Relaxed structures: Mn6BSi2

In Mn6BSi2, the spins of the Mn atoms were started parallel, alternating in sign from one plane of Mn to the next, or absent. Indices refer to the conventional cell of the ordered crystal (P-62m). The atoms, the lattice and the sizes of the moments relaxed in each state.

Mn6BSi2 (P-62m), spins ferromagnetic, relaxed in r2SCAN (VASP):
{"group": "P-62m", "cell": {"a": 6.378, "c": 3.063}, "sites": [["B", "1b", 0, 0, 0.5], ["Mn", "3f", 0, 0.7588, 0], ["Mn", "3g", 0, 0.3969, 0.5], ["Si", "2c", "1/3", "2/3", 0]]}

Mn6BSi2 (P-62m), spins ferromagnetic, relaxed in PBEsol (VASP):
{"group": "P-62m", "cell": {"a": 6.206, "c": 2.81}, "sites": [["B", "1b", 0, 0, 0.5], ["Mn", "3f", 0, 0.7578, 0], ["Mn", "3g", 0, 0.3855, 0.5], ["Si", "2c", "1/3", "2/3", 0]]}

Mn6BSi2 (P-62m), spins ferromagnetic, relaxed in rMS-RPBEl (VASP):
{"group": "P-62m", "cell": {"a": 6.308, "c": 3.055}, "sites": [["B", "1b", 0, 0, 0.5], ["Mn", "3f", 0, 0.7574, 0], ["Mn", "3g", 0, 0.3955, 0.5], ["Si", "2c", "1/3", "2/3", 0]]}

Mn6BSi2 (P-62m), spins ferromagnetic, relaxed in SCAN (VASP):
{"group": "P-62m", "cell": {"a": 6.344, "c": 3.046}, "sites": [["B", "1b", 0, 0, 0.5], ["Mn", "3f", 0, 0.7588, 0], ["Mn", "3g", 0, 0.3965, 0.5], ["Si", "2c", "1/3", "2/3", 0]]}

Mn6BSi2 (P-62m), spins alternating (0001) planes, relaxed in r2SCAN (VASP):
{"group": "P-62m", "cell": {"a": 6.319, "c": 2.911}, "sites": [["B", "1b", 0, 0, 0.5], ["Mn", "3f", 0, 0.2393, 0], ["Mn", "3g", 0, 0.6099, 0.5], ["Si", "2c", "1/3", "2/3", 0]]}

Mn6BSi2 (P-62m), spins alternating (0001) planes, relaxed in PBEsol (VASP):
{"group": "P-62m", "cell": {"a": 6.206, "c": 2.81}, "sites": [["B", "1b", 0, 0, 0.5], ["Mn", "3f", 0, 0.2422, 0], ["Mn", "3g", 0, 0.6145, 0.5], ["Si", "2c", "1/3", "2/3", 0]]}

Mn6BSi2 (P-62m), spins alternating (0001) planes, relaxed in SCAN (VASP):
{"group": "P-62m", "cell": {"a": 6.311, "c": 2.884}, "sites": [["B", "1b", 0, 0, 0.5], ["Mn", "3f", 0, 0.2393, 0], ["Mn", "3g", 0, 0.6101, 0.5], ["Si", "2c", "1/3", "2/3", 0]]}

Mn6BSi2 (P-62m), no spin, relaxed in r2SCAN (VASP):
{"group": "P-62m", "cell": {"a": 6.257, "c": 2.69}, "sites": [["B", "1b", 0, 0, 0.5], ["Mn", "3f", 0, 0.7465, 0], ["Mn", "3g", 0, 0.3789, 0.5], ["Si", "2c", "1/3", "2/3", 0]]}

Mn6BSi2 (P-62m), no spin, relaxed in PBEsol (VASP):
{"group": "P-62m", "cell": {"a": 6.281, "c": 2.651}, "sites": [["B", "1b", 0, 0, 0.5], ["Mn", "3f", 0, 0.7421, 0], ["Mn", "3g", 0, 0.3743, 0.5], ["Si", "2c", "1/3", "2/3", 0]]}

Mn6BSi2 (P-62m), no spin, relaxed in r2SCAN-L (VASP):
{"group": "P-62m", "cell": {"a": 6.276, "c": 2.705}, "sites": [["B", "1b", 0, 0, 0.5], ["Mn", "3f", 0, 0.7482, 0], ["Mn", "3g", 0, 0.3824, 0.5], ["Si", "2c", "1/3", "2/3", 0]]}

Mn6BSi2 (P-62m), no spin, relaxed in rMS-RPBEl (VASP):
{"group": "P-62m", "cell": {"a": 6.262, "c": 2.697}, "sites": [["B", "1b", 0, 0, 0.5], ["Mn", "3f", 0, 0.7446, 0], ["Mn", "3g", 0, 0.3802, 0.5], ["Si", "2c", "1/3", "2/3", 0]]}

Mn6BSi2 (P-62m), no spin, relaxed in SCAN (VASP):
{"group": "P-62m", "cell": {"a": 6.241, "c": 2.673}, "sites": [["B", "1b", 0, 0, 0.5], ["Mn", "3f", 0, 0.7431, 0], ["Mn", "3g", 0, 0.3743, 0.5], ["Si", "2c", "1/3", "2/3", 0]]}
